Relaxed structures: YScH2ClI3

In YScH2ClI3, every Y atom was replaced by La, Lu or Bi. Each began in the structure of YScH2ClI3, and the atoms and the lattice relaxed within its symmetry.

YScH2ClI3 (P3m1), relaxed in HSE06+D3 (VASP):
{"group": "P3m1", "cell": {"a": 3.822, "c": 30.151}, "sites": [["Cl", "1a", 0, 0, 0.1858], ["Cl", "1a", 0, 0, 0.6864], ["H", "1a", 0, 0, 0.0046], ["H", "1a", 0, 0, 0.5002], ["H", "1c", "2/3", "1/3", 0.2396], ["H", "1c", "2/3", "1/3", 0.7445], ["I", "1a", 0, 0, 0.3046], ["I", "1a", 0, 0, 0.8141], ["I", "1c", "2/3", "1/3", 0.0708], ["I", "1c", "2/3", "1/3", 0.4291], ["I", "1c", "2/3", "1/3", 0.5713], ["I", "1c", "2/3", "1/3", 0.9385], ["Sc", "1b", "1/3", "2/3", 0.0047], ["Sc", "1b", "1/3", "2/3", 0.2376], ["Y", "1b", "1/3", "2/3", 0.5003], ["Y", "1b", "1/3", "2/3", 0.7425]]}

YScH2ClI3 (P3m1), relaxed in rVV10 (our DFT code):
{"group": "P3m1", "cell": {"a": 3.865, "c": 29.305}, "sites": [["Cl", "1a", 0, 0, 0.1828], ["Cl", "1a", 0, 0, 0.6833], ["H", "1a", 0, 0, 0.0053], ["H", "1a", 0, 0, 0.5005], ["H", "1c", "2/3", "1/3", 0.2387], ["H", "1c", "2/3", "1/3", 0.7437], ["I", "1a", 0, 0, 0.3069], ["I", "1a", 0, 0, 0.8171], ["I", "1c", "2/3", "1/3", 0.0747], ["I", "1c", "2/3", "1/3", 0.4258], ["I", "1c", "2/3", "1/3", 0.5752], ["I", "1c", "2/3", "1/3", 0.936], ["Sc", "1b", "1/3", "2/3", 0.0055], ["Sc", "1b", "1/3", "2/3", 0.2365], ["Y", "1b", "1/3", "2/3", 0.5007], ["Y", "1b", "1/3", "2/3", 0.7418]]}

YScH2ClI3 (P3m1), relaxed in r2SCAN+D3(BJ) (our DFT code):
{"group": "P3m1", "cell": {"a": 3.832, "c": 29.462}, "sites": [["Cl", "1a", 0, 0, 0.184], ["Cl", "1a", 0, 0, 0.6846], ["H", "1a", 0, 0, 0.0051], ["H", "1a", 0, 0, 0.5003], ["H", "1c", "2/3", "1/3", 0.239], ["H", "1c", "2/3", "1/3", 0.744], ["I", "1a", 0, 0, 0.3058], ["I", "1a", 0, 0, 0.8158], ["I", "1c", "2/3", "1/3", 0.0731], ["I", "1c", "2/3", "1/3", 0.4271], ["I", "1c", "2/3", "1/3", 0.5736], ["I", "1c", "2/3", "1/3", 0.9372], ["Sc", "1b", "1/3", "2/3", 0.0053], ["Sc", "1b", "1/3", "2/3", 0.2369], ["Y", "1b", "1/3", "2/3", 0.5005], ["Y", "1b", "1/3", "2/3", 0.7422]]}

LaScH2ClI3 (P3m1), relaxed in rVV10 (our DFT code):
{"group": "P3m1", "cell": {"a": 3.997, "c": 29.33}, "sites": [["Cl", "1a", 0, 0, 0.1816], ["Cl", "1a", 0, 0, 0.6825], ["H", "1a", 0, 0, 0.0076], ["H", "1a", 0, 0, 0.4982], ["H", "1c", "2/3", "1/3", 0.2357], ["H", "1c", "2/3", "1/3", 0.7464], ["I", "1a", 0, 0, 0.3032], ["I", "1a", 0, 0, 0.8232], ["I", "1c", "2/3", "1/3", 0.0756], ["I", "1c", "2/3", "1/3", 0.4195], ["I", "1c", "2/3", "1/3", 0.577], ["I", "1c", "2/3", "1/3", 0.9396], ["La", "1b", "1/3", "2/3", 0.4984], ["La", "1b", "1/3", "2/3", 0.7443], ["Sc", "1b", "1/3", "2/3", 0.0078], ["Sc", "1b", "1/3", "2/3", 0.2339]]}

LaScH2ClI3 (P3m1), relaxed in r2SCAN+D3(BJ) (our DFT code):
{"group": "P3m1", "cell": {"a": 3.963, "c": 29.56}, "sites": [["Cl", "1a", 0, 0, 0.1829], ["Cl", "1a", 0, 0, 0.6839], ["H", "1a", 0, 0, 0.0074], ["H", "1a", 0, 0, 0.4981], ["H", "1c", "2/3", "1/3", 0.2361], ["H", "1c", "2/3", "1/3", 0.7467], ["I", "1a", 0, 0, 0.302], ["I", "1a", 0, 0, 0.8217], ["I", "1c", "2/3", "1/3", 0.0738], ["I", "1c", "2/3", "1/3", 0.4211], ["I", "1c", "2/3", "1/3", 0.5751], ["I", "1c", "2/3", "1/3", 0.9409], ["La", "1b", "1/3", "2/3", 0.4982], ["La", "1b", "1/3", "2/3", 0.7446], ["Sc", "1b", "1/3", "2/3", 0.0075], ["Sc", "1b", "1/3", "2/3", 0.2344]]}

LuScH2ClI3 (P3m1), relaxed in rVV10 (our DFT code):
{"group": "P3m1", "cell": {"a": 3.823, "c": 29.286}, "sites": [["Cl", "1a", 0, 0, 0.1832], ["Cl", "1a", 0, 0, 0.6833], ["H", "1a", 0, 0, 0.0046], ["H", "1a", 0, 0, 0.5012], ["H", "1c", "2/3", "1/3", 0.2398], ["H", "1c", "2/3", "1/3", 0.7427], ["I", "1a", 0, 0, 0.3083], ["I", "1a", 0, 0, 0.8151], ["I", "1c", "2/3", "1/3", 0.0744], ["I", "1c", "2/3", "1/3", 0.4278], ["I", "1c", "2/3", "1/3", 0.5746], ["I", "1c", "2/3", "1/3", 0.9348], ["Lu", "1b", "1/3", "2/3", 0.5014], ["Lu", "1b", "1/3", "2/3", 0.7411], ["Sc", "1b", "1/3", "2/3", 0.0048], ["Sc", "1b", "1/3", "2/3", 0.2375]]}

LuScH2ClI3 (P3m1), relaxed in r2SCAN+D3(BJ) (our DFT code):
{"group": "P3m1", "cell": {"a": 3.786, "c": 29.411}, "sites": [["Cl", "1a", 0, 0, 0.1842], ["Cl", "1a", 0, 0, 0.6849], ["H", "1a", 0, 0, 0.0042], ["H", "1a", 0, 0, 0.5012], ["H", "1c", "2/3", "1/3", 0.2399], ["H", "1c", "2/3", "1/3", 0.7431], ["I", "1a", 0, 0, 0.3071], ["I", "1a", 0, 0, 0.8139], ["I", "1c", "2/3", "1/3", 0.0727], ["I", "1c", "2/3", "1/3", 0.4294], ["I", "1c", "2/3", "1/3", 0.573], ["I", "1c", "2/3", "1/3", 0.9358], ["Lu", "1b", "1/3", "2/3", 0.5014], ["Lu", "1b", "1/3", "2/3", 0.7416], ["Sc", "1b", "1/3", "2/3", 0.0044], ["Sc", "1b", "1/3", "2/3", 0.2377]]}

ScBiH2ClI3 (P3m1), unstable to distortion according to a learned potential, relaxed in rVV10 (our DFT code):
{"group": "P3m1", "cell": {"a": 3.921, "c": 29.58}, "sites": [["Bi", "1b", "1/3", "2/3", 0.4987], ["Bi", "1b", "1/3", "2/3", 0.7449], ["Cl", "1a", 0, 0, 0.1816], ["Cl", "1a", 0, 0, 0.6812], ["H", "1a", 0, 0, 0.0073], ["H", "1a", 0, 0, 0.4982], ["H", "1c", "2/3", "1/3", 0.2363], ["H", "1c", "2/3", "1/3", 0.7455], ["I", "1a", 0, 0, 0.3036], ["I", "1a", 0, 0, 0.8235], ["I", "1c", "2/3", "1/3", 0.0755], ["I", "1c", "2/3", "1/3", 0.4192], ["I", "1c", "2/3", "1/3", 0.5773], ["I", "1c", "2/3", "1/3", 0.9392], ["Sc", "1b", "1/3", "2/3", 0.0077], ["Sc", "1b", "1/3", "2/3", 0.2345]]}

ScBiH2ClI3 (P3m1), unstable to distortion according to a learned potential, relaxed in r2SCAN+D3(BJ) (our DFT code):
{"group": "P3m1", "cell": {"a": 3.875, "c": 29.727}, "sites": [["Bi", "1b", "1/3", "2/3", 0.4987], ["Bi", "1b", "1/3", "2/3", 0.7451], ["Cl", "1a", 0, 0, 0.1829], ["Cl", "1a", 0, 0, 0.6829], ["H", "1a", 0, 0, 0.0069], ["H", "1a", 0, 0, 0.4983], ["H", "1c", "2/3", "1/3", 0.237], ["H", "1c", "2/3", "1/3", 0.7455], ["I", "1a", 0, 0, 0.303], ["I", "1a", 0, 0, 0.8214], ["I", "1c", "2/3", "1/3", 0.0738], ["I", "1c", "2/3", "1/3", 0.4216], ["I", "1c", "2/3", "1/3", 0.5752], ["I", "1c", "2/3", "1/3", 0.9399], ["Sc", "1b", "1/3", "2/3", 0.0071], ["Sc", "1b", "1/3", "2/3", 0.2352]]}

ScBiH2ClI3 (P3m1), held on the lattice of YScH2ClI3, relaxed in HSE06+D3 (VASP):
{"group": "P3m1", "cell": {"a": 3.822, "c": 30.15}, "sites": [["Bi", "1b", "1/3", "2/3", 0.4988], ["Bi", "1b", "1/3", "2/3", 0.7448], ["Cl", "1a", 0, 0, 0.1846], ["Cl", "1a", 0, 0, 0.6835], ["H", "1a", 0, 0, 0.0059], ["H", "1a", 0, 0, 0.4985], ["H", "1c", "2/3", "1/3", 0.2383], ["H", "1c", "2/3", "1/3", 0.7456], ["I", "1a", 0, 0, 0.3032], ["I", "1a", 0, 0, 0.8198], ["I", "1c", "2/3", "1/3", 0.072], ["I", "1c", "2/3", "1/3", 0.4231], ["I", "1c", "2/3", "1/3", 0.5739], ["I", "1c", "2/3", "1/3", 0.9398], ["Sc", "1b", "1/3", "2/3", 0.0062], ["Sc", "1b", "1/3", "2/3", 0.2364]]}

ScBiH2ClI3 (P3m1), held on the lattice of YScH2ClI3, relaxed in rVV10 (our DFT code):
{"group": "P3m1", "cell": {"a": 3.865, "c": 29.305}, "sites": [["Bi", "1b", "1/3", "2/3", 0.4986], ["Bi", "1b", "1/3", "2/3", 0.7451], ["Cl", "1a", 0, 0, 0.1806], ["Cl", "1a", 0, 0, 0.6802], ["H", "1a", 0, 0, 0.0075], ["H", "1a", 0, 0, 0.498], ["H", "1c", "2/3", "1/3", 0.2362], ["H", "1c", "2/3", "1/3", 0.7458], ["I", "1a", 0, 0, 0.3042], ["I", "1a", 0, 0, 0.8247], ["I", "1c", "2/3", "1/3", 0.0766], ["I", "1c", "2/3", "1/3", 0.418], ["I", "1c", "2/3", "1/3", 0.5783], ["I", "1c", "2/3", "1/3", 0.9385], ["Sc", "1b", "1/3", "2/3", 0.0079], ["Sc", "1b", "1/3", "2/3", 0.2343]]}

ScBiH2ClI3 (P3m1), held on the lattice of YScH2ClI3, relaxed in r2SCAN+D3(BJ) (our DFT code):
{"group": "P3m1", "cell": {"a": 3.832, "c": 29.463}, "sites": [["Bi", "1b", "1/3", "2/3", 0.4987], ["Bi", "1b", "1/3", "2/3", 0.7451], ["Cl", "1a", 0, 0, 0.1821], ["Cl", "1a", 0, 0, 0.6819], ["H", "1a", 0, 0, 0.0069], ["H", "1a", 0, 0, 0.4982], ["H", "1c", "2/3", "1/3", 0.237], ["H", "1c", "2/3", "1/3", 0.7456], ["I", "1a", 0, 0, 0.3037], ["I", "1a", 0, 0, 0.8224], ["I", "1c", "2/3", "1/3", 0.0746], ["I", "1c", "2/3", "1/3", 0.4205], ["I", "1c", "2/3", "1/3", 0.5761], ["I", "1c", "2/3", "1/3", 0.9392], ["Sc", "1b", "1/3", "2/3", 0.0072], ["Sc", "1b", "1/3", "2/3", 0.2351]]}
